Relaxed structures: MgCuP

The amount of Se in MgCuP was varied, by putting it in place of one P atom in cells of 24 and 12 atoms. In each cell the atoms and the lattice relaxed.

MgCuP (Pnma), relaxed in PBE (VASP):
{"group": "Pnma", "cell": {"a": 6.529, "b": 3.851, "c": 7.147}, "sites": [["Cu", "4c", 0.1271, 0.25, 0.9386], ["Mg", "4c", 0.0313, 0.25, 0.3206], ["P", "4c", 0.2464, 0.75, 0.1223]]}

Se substituting for P in MgCuP (Pnma), 12.5% Se, relaxed in PBE (VASP):
24
Lattice="-6.5949 3.8676 0.0312 6.5949 3.8676 -0.0312 0.0339 -3.8676 -7.2462" pbc="T T T"
Cu -0.654 2.901 -6.982
Cu -0.782 -0.967 -6.804
P 1.676 2.901 -6.392
P 1.707 -0.967 -6.341
Mg 3.539 1.037 -5.97
Mg -3.056 0.897 -5.939
Mg 0.307 0.919 -4.976
Mg 0.307 4.882 -4.976
Se -1.591 2.901 -4.562
P -1.648 -0.967 -4.518
Cu 2.417 2.901 -4.097
Cu -4.322 2.901 -3.963
Cu 4.042 1.144 -3.071
Cu -2.552 0.79 -3.04
P 1.661 0.993 -2.739
P 1.661 4.809 -2.739
Mg -0.214 -0.967 -2.367
Mg -0.211 2.901 -2.268
Mg -3.491 2.901 -1.298
Mg 3.098 2.901 -1.243
P -1.607 0.966 -0.86
P -1.607 4.835 -0.86
Cu 0.863 0.995 -0.475
Cu 0.863 4.807 -0.475

Se substituting for P in MgCuP (Pnma), 25% Se, relaxed in PBE (VASP):
12
Lattice="0 -3.8759 0 -6.741 0 0.1758 0.191 0 -7.3089" pbc="T T T"
Cu -0.411 -0.969 -7.039
P -4.796 -0.969 -6.258
Mg -2.978 -2.907 -5.907
Mg -6.218 -2.907 -4.951
Se -1.465 -0.969 -4.675
Cu -4.333 -0.969 -3.843
Cu -2.764 -2.907 -2.833
P -5.093 -2.907 -2.617
Mg -0.253 -0.969 -2.346
Mg -3.564 -0.969 -1.156
P -1.607 -2.907 -0.801
Cu -5.817 -2.907 -0.373

Se substituting for P in MgCuP (Pnma), 25% Se, relaxed in r2SCAN (VASP):
12
Lattice="0 -3.8381 0 -6.7334 0 0.2302 0.2512 0 -7.2528" pbc="T T T"
Cu -0.304 -0.96 -7.007
P -4.706 -0.96 -6.166
Mg -2.902 -2.879 -5.799
Mg -6.141 -2.879 -4.885
Se -1.355 -0.96 -4.691
Cu -4.301 -0.96 -3.739
Cu -2.812 -2.879 -2.728
P -5.103 -2.879 -2.551
Mg -0.282 -0.96 -2.343
Mg -3.559 -0.96 -1.106
P -1.594 -2.879 -0.781
Cu -5.834 -2.879 -0.341
